Relaxed structures: CrVO4

Shear strain was applied to CrVO4 between [100] and [001]. The strain is the decrease of the right angle between them, in hundredths of a radian. Indices refer to the conventional cell of the ordered crystal (I41md). On the tetragonal axes of the simpler crystal in which V and Cr aren't told apart, [001] is of the type <001> and [100] is of the type <110>. Only the atoms relaxed in the strained cells.

CrVO4 (I41md), +0.75% shear strain between [100] and [001], spin-polarized, relaxed in PBE (VASP):
{"group": "Cm", "cell": {"a": 8.596, "b": 6.441, "c": 5.74, "beta": 131.47}, "sites": [["Cr", "2a", 0.0033, 0.5, 0.5032], ["Cr", "2a", 0.4934, 0.5, 0.2413], ["O", "2a", 0.1819, 0, 0.6903], ["O", "2a", 0.2003, 0, 0.1913], ["O", "2a", 0.2994, 0.5, 0.7848], ["O", "2a", 0.3008, 0.5, 0.3056], ["O", "4b", 0.4968, 0.1996, 0.2333], ["O", "4b", 0.4985, 0.1927, 0.7568], ["V", "2a", 0.0138, 0, 0.7765], ["V", "2a", 0.0165, 0.5, 0.027]]}

CrVO4 (I41md), +1.5% shear strain between [100] and [001], spin-polarized, relaxed in PBE (VASP):
{"group": "Cm", "cell": {"a": 8.563, "b": 6.441, "c": 5.74, "beta": 131.23}, "sites": [["Cr", "2a", 0.0058, 0, 0.2544], ["Cr", "2a", 0.4966, 0, 0.4963], ["O", "2a", 0.1986, 0, 0.7015], ["O", "2a", 0.2005, 0, 0.1851], ["O", "2a", 0.2998, 0.5, 0.7917], ["O", "2a", 0.3162, 0.5, 0.328], ["O", "4b", 0.0015, 0.3003, 0.2381], ["O", "4b", 0.0023, 0.3073, 0.7602], ["V", "2a", 0.486, 0, 0.9962], ["V", "2a", 0.4888, 0.5, 0.7501]]}

CrVO4 (I41md), +2.25% shear strain between [100] and [001], spin-polarized, relaxed in PBE (VASP):
{"group": "Cm", "cell": {"a": 8.531, "b": 6.441, "c": 5.74, "beta": 130.99}, "sites": [["Cr", "2a", 0.0034, 0.5, 0.5034], ["Cr", "2a", 0.4927, 0.5, 0.2405], ["O", "2a", 0.1812, 0, 0.6871], ["O", "2a", 0.2002, 0, 0.1902], ["O", "2a", 0.2993, 0.5, 0.7855], ["O", "2a", 0.3005, 0.5, 0.3068], ["O", "4b", 0.4958, 0.1996, 0.2323], ["O", "4b", 0.4992, 0.1926, 0.7576], ["V", "2a", 0.0154, 0, 0.7786], ["V", "2a", 0.0173, 0.5, 0.0282]]}
